Relaxed structures: V4MoRh5

The amount of Ti in V4MoRh5 was varied, by putting it in place of one V atom (site 1 of 2) in cells of 20 and 10 atoms. In each cell the atoms and the lattice relaxed.

V4MoRh5 (P4/mmm), relaxed in PBEsol:
{"group": "P4/mmm", "cell": {"a": 2.7, "c": 18.386}, "sites": [["Mo", "1a", 0, 0, 0], ["Rh", "1d", 0.5, 0.5, 0.5], ["Rh", "2h", 0.5, 0.5, 0.1061], ["Rh", "2h", 0.5, 0.5, 0.303], ["V", "2g", 0, 0, 0.2044], ["V", "2g", 0, 0, 0.4015]]}

V4MoRh5 (P4/mmm), relaxed in HSE06:
{"group": "P4/mmm", "cell": {"a": 2.699, "c": 18.377}, "sites": [["Mo", "1a", 0, 0, 0], ["Rh", "1d", 0.5, 0.5, 0.5], ["Rh", "2h", 0.5, 0.5, 0.1061], ["Rh", "2h", 0.5, 0.5, 0.3031], ["V", "2g", 0, 0, 0.2042], ["V", "2g", 0, 0, 0.4017]]}

Ti substituting for V (site 1 of 2) in V4MoRh5 (P4/mmm), 12.5% Ti, relaxed in r2SCAN:
20
Lattice="-2.7325 2.7325 0 -2.7325 -2.7325 0 2.7325 0 18.3988" pbc="T T T"
Rh -1.366 -1.366 1.921
Rh -1.366 1.366 1.921
V -2.732 0 3.751
Ti 0 0 3.776
Rh -1.366 -1.366 5.634
Rh -1.366 1.366 5.634
V -2.732 0 7.424
V 0 0 7.393
Rh -1.366 -1.366 9.207
Rh -1.366 1.366 9.207
V -2.732 0 11.017
V 0 0 11.014
Rh -1.366 -1.366 12.814
Rh -1.366 1.366 12.814
V -2.732 0 14.63
V 0 0 14.624
Rh -1.366 -1.366 16.421
Rh -1.366 1.366 16.421
Mo 0 0 18.37
Mo 2.732 0 18.396

Ti substituting for V (site 1 of 2) in V4MoRh5 (P4/mmm), 12.5% Ti, relaxed in PBEsol:
20
Lattice="-2.7145 2.7145 0 -2.7145 -2.7145 0 2.7145 0 18.3401" pbc="T T T"
Rh -1.357 -1.357 1.906
Rh -1.357 1.357 1.906
V -2.715 0 3.74
Ti 0 0 3.76
Rh -1.357 -1.357 5.615
Rh -1.357 1.357 5.615
V -2.715 0 7.398
V 0 0 7.368
Rh -1.357 -1.357 9.18
Rh -1.357 1.357 9.18
V -2.715 0 10.983
V 0 0 10.98
Rh -1.357 -1.357 12.775
Rh -1.357 1.357 12.775
V -2.715 0 14.586
V 0 0 14.581
Rh -1.357 -1.357 16.372
Rh -1.357 1.357 16.372
Mo -2.715 0 18.336
Mo 0 0 18.313

Ti substituting for V (site 1 of 2) in V4MoRh5 (P4/mmm), 12.5% Ti, relaxed in HSE06:
20
Lattice="-2.7141 2.7141 0 -2.7141 -2.7141 0 2.7141 0 18.3623" pbc="T T T"
Rh -1.357 -1.357 1.91
Rh -1.357 1.357 1.91
V -2.714 0 3.742
Ti 0 0 3.76
Rh -1.357 -1.357 5.619
Rh -1.357 1.357 5.619
V -2.714 0 7.414
V 0 0 7.379
Rh -1.357 -1.357 9.188
Rh -1.357 1.357 9.188
V -2.714 0 10.995
V 0 0 10.989
Rh -1.357 -1.357 12.788
Rh -1.357 1.357 12.788
V -2.714 0 14.606
V 0 0 14.599
Rh -1.357 -1.357 16.399
Rh -1.357 1.357 16.399
Mo 0 0 18.333
Mo 2.714 0 18.36

Ti substituting for V (site 1 of 2) in V4MoRh5 (P4/mmm), 25% Ti, relaxed in r2SCAN:
10
Lattice="2.7487 0 0 0 2.7487 0 0 0 18.351" pbc="T T T"
Rh 1.374 1.374 1.884
Ti 0 0 3.757
Rh 1.374 1.374 5.645
V 0 0 7.399
Rh 1.374 1.374 9.189
V 0 0 10.987
Rh 1.374 1.374 12.786
V 0 0 14.586
Rh 1.374 1.374 16.373
Mo 0 0 18.325

Ti substituting for V (site 1 of 2) in V4MoRh5 (P4/mmm), 25% Ti, relaxed in PBEsol:
10
Lattice="2.7299 0 0 0 2.7299 0 0 0 18.2997" pbc="T T T"
Rh 1.365 1.365 1.863
Ti 0 0 3.744
Rh 1.365 1.365 5.638
V 0 0 7.378
Rh 1.365 1.365 9.166
V 0 0 10.959
Rh 1.365 1.365 12.753
V 0 0 14.546
Rh 1.365 1.365 16.329
Mo 0 0 18.272

Ti substituting for V (site 1 of 2) in V4MoRh5 (P4/mmm), 25% Ti, relaxed in HSE06:
10
Lattice="2.7351 0 0 0 2.7351 0 0 0 18.2545" pbc="T T T"
Rh 1.368 1.368 1.914
Ti 0 0 3.727
Rh 1.368 1.368 5.571
V 0 0 7.355
Rh 1.368 1.368 9.138
V 0 0 10.927
Rh 1.368 1.368 12.719
V 0 0 14.517
Rh 1.368 1.368 16.297
Mo 0 0 18.234
